Relaxed structures: Cd2ZnTe3

One point defect at a time was put into Cd2ZnTe3: Te-on-Zn antisite; Zn-on-Cd antisite. The perfect cell has 30 atoms. Its lattice was held, and the atoms relaxed.

A neutral Te-on-Zn antisite in Cd2ZnTe3 (I-4m2), 30-atom cell, relaxed in PBEsol (Quantum ESPRESSO):
30
Lattice="4.4894 8.9788 0 8.9788 -4.4894 0 -2.2447 6.7341 -9.5613" pbc="T T T"
Zn 4.279 9.021 -9.545
Te 8.165 8.971 -9.059
Te 0.071 6.614 -8.183
Te 4.524 6.803 -8.152
Te 4.563 11.246 -8.171
Te 4.501 2.62 -7.984
Te 8.98 6.338 -7.964
Cd 6.852 2.223 -6.491
Cd 2.272 6.739 -6.483
Cd 2.36 11.209 -6.48
Cd 6.694 6.675 -6.389
Cd 6.707 11.312 -6.38
Te 6.758 -0.016 -4.835
Te 6.737 4.417 -4.755
Te 2.402 8.964 -4.805
Te 6.794 8.99 -4.848
Te 2.321 4.572 -4.723
Cd 9.088 4.599 -3.268
Cd 4.519 0.009 -3.165
Cd 9.019 -0.049 -3.181
Cd 4.638 8.825 -3.085
Cd 4.56 4.592 -3.012
Te 8.562 2.295 -1.664
Te 9.008 -2.281 -1.523
Te 4.389 2.235 -1.49
Te 9.108 6.749 -1.503
Te 4.571 6.738 -1.314
Zn 6.855 6.678 -0.161
Zn 6.824 -2.08 -0.1
Zn 2.204 2.062 -0.073

A neutral Zn-on-Cd antisite in Cd2ZnTe3 (I-4m2), 30-atom cell, relaxed in PBEsol (Quantum ESPRESSO):
30
Lattice="4.4894 8.9788 0 8.9788 -4.4894 0 -2.2447 6.7341 -9.5613" pbc="T T T"
Zn 8.979 8.979 -9.554
Zn 4.484 4.512 -9.543
Zn 0.006 8.956 -9.543
Zn 4.458 8.97 -9.541
Zn 4.521 13.477 -9.541
Te 0.112 6.728 -8.059
Te 4.377 6.74 -8.059
Te 8.949 6.728 -8.124
Te 4.489 11.223 -8.119
Te 9.008 11.229 -8.124
Zn 2.245 6.734 -6.471
Cd 6.779 2.223 -6.447
Cd 6.69 6.756 -6.447
Cd 2.228 11.175 -6.446
Cd 6.751 11.272 -6.446
Te 2.251 4.619 -4.868
Te 2.239 8.849 -4.868
Te 6.742 -0.035 -4.778
Te 6.734 4.489 -4.788
Te 6.726 9.014 -4.778
Cd 4.489 0 -3.108
Cd 9.016 0.005 -3.129
Cd 4.471 4.527 -3.133
Cd 8.997 4.452 -3.133
Cd 4.452 8.974 -3.129
Te 8.979 -2.245 -1.428
Te 8.964 2.228 -1.41
Te 4.474 2.267 -1.449
Te 8.994 6.712 -1.449
Te 4.504 6.75 -1.41
